Relaxed structures: MoO3

In MoO3, one Mo atom in 8 (site 1 of 2) was replaced by In, Sn or Te. All runs used one cell of 32 atoms, in which the atoms and the lattice relaxed.

MoO3 (P21/c), relaxed in r2SCAN:
{"group": "P2_1/c", "cell": {"a": 7.19, "b": 7.662, "c": 10.635, "beta": 132.14}, "sites": [["Mo", "4e", 0.0384, 0.0411, 0.2883], ["Mo", "4e", 0.4597, 0.5378, 0.71], ["O", "4e", 0.0414, 0.2387, 0.7507], ["O", "4e", 0.2076, 0.5081, 0.497], ["O", "4e", 0.214, 0.0309, 0.5034], ["O", "4e", 0.2833, 0.5368, 0.785], ["O", "4e", 0.2848, 0.537, 0.2835], ["O", "4e", 0.4849, 0.2391, 0.2721]]}

In substituting for Mo (site 1 of 2) in MoO3 (P21/c), 1 in 8, spin-polarized, relaxed in PBEsol:
32
Lattice="7.6996 -0.0105 -0.0925 -0.0112 7.6773 0.0078 0.0574 0.0077 7.8138" pbc="T T T"
O 5.768 3.718 -0.065
O 1.849 0.053 -0.011
O 2.09 3.736 0.253
Mo 2.105 0.195 1.711
Mo 5.589 3.635 1.672
O 5.822 5.737 1.83
O 7.691 0.056 1.894
O 5.684 1.892 1.916
O 1.96 1.965 1.897
O 7.652 3.824 1.89
O 3.844 3.925 1.874
O 3.837 7.652 1.85
O 1.817 5.837 1.975
Mo 1.706 4.069 2.104
Mo 5.947 7.478 2.096
O 1.923 0.092 3.817
O 2.034 3.798 3.818
O 5.813 3.851 3.775
O 5.757 7.579 3.824
Mo 5.932 3.641 5.521
Mo 1.754 0.036 5.576
O 5.837 1.862 5.663
O 7.668 7.661 5.682
O 5.812 5.757 5.832
O 3.891 7.659 5.806
In 2.056 3.869 5.936
O 7.661 3.915 5.855
O 2.083 5.962 5.936
O 2.075 1.776 5.994
O 4.154 3.98 5.983
Mo 5.638 7.52 6.022
O 5.821 0.033 7.743

Sn substituting for Mo (site 1 of 2) in MoO3 (P21/c), 1 in 8, spin-polarized, relaxed in PBEsol:
32
Lattice="7.6711 -0.0035 -0.0732 -0.0035 7.6629 0.0005 0.0786 0.0004 7.7163" pbc="T T T"
O 1.901 0.046 -0.016
O 5.741 0.074 -0.023
O 1.957 3.858 0.153
Mo 2.136 0.204 1.72
Mo 5.584 3.628 1.687
O 5.863 5.73 1.795
O 2.014 1.955 1.908
O 7.641 3.799 1.89
O 3.855 3.936 1.889
O 3.872 7.615 1.869
O 0.028 0.092 1.956
O 5.667 1.888 1.953
Mo 1.73 4.06 1.981
O 1.818 5.836 1.962
Mo 5.969 7.465 2.082
O 1.932 0.043 3.794
O 1.994 3.839 3.783
O 5.835 3.889 3.752
O 5.792 7.537 3.82
Mo 5.878 3.636 5.502
Mo 1.78 0.025 5.556
O 5.862 1.858 5.596
O 7.679 7.657 5.677
O 3.896 0.002 5.757
O 2.013 1.828 5.821
O 4.065 3.847 5.786
Sn 2.044 3.856 5.836
O 7.677 3.871 5.758
O 5.808 5.74 5.836
O 2.033 5.883 5.806
Mo 5.639 7.493 5.966
O 5.83 3.699 7.657

Te substituting for Mo (site 1 of 2) in MoO3 (P21/c), 1 in 8, relaxed in PBEsol:
32
Lattice="7.4507 -0.0076 0.0128 -0.0076 7.4367 -0.0011 0.1647 -0.0013 7.5043" pbc="T T T"
O 1.579 4.013 0.044
O 5.885 0.283 0.065
Mo 2.107 0.155 1.631
O 2.184 1.91 1.572
O 3.75 4.033 1.59
O 3.809 7.16 1.596
Mo 5.428 3.534 1.674
O 5.982 5.552 1.674
Mo 1.687 3.9 1.945
O 5.287 1.834 2.14
Mo 5.84 7.255 2.133
O 0.089 0.312 2.216
O 7.454 3.445 2.178
O 1.628 5.642 2.194
O 2.245 0.286 3.733
O 2.232 3.469 3.73
O 5.403 3.996 3.747
O 5.405 7.115 3.824
O 5.955 1.82 5.295
O 7.553 7.157 5.344
Mo 1.837 0.019 5.409
Mo 5.726 3.562 5.407
O 0.117 4.04 5.361
O 2.344 5.614 5.406
Te 2.011 3.736 5.647
O 1.659 1.858 5.886
O 3.886 3.412 5.937
Mo 5.543 7.309 5.931
O 3.839 0.287 5.955
O 5.486 5.553 6.005
O 6.018 3.379 7.488
O 1.754 7.203 7.5
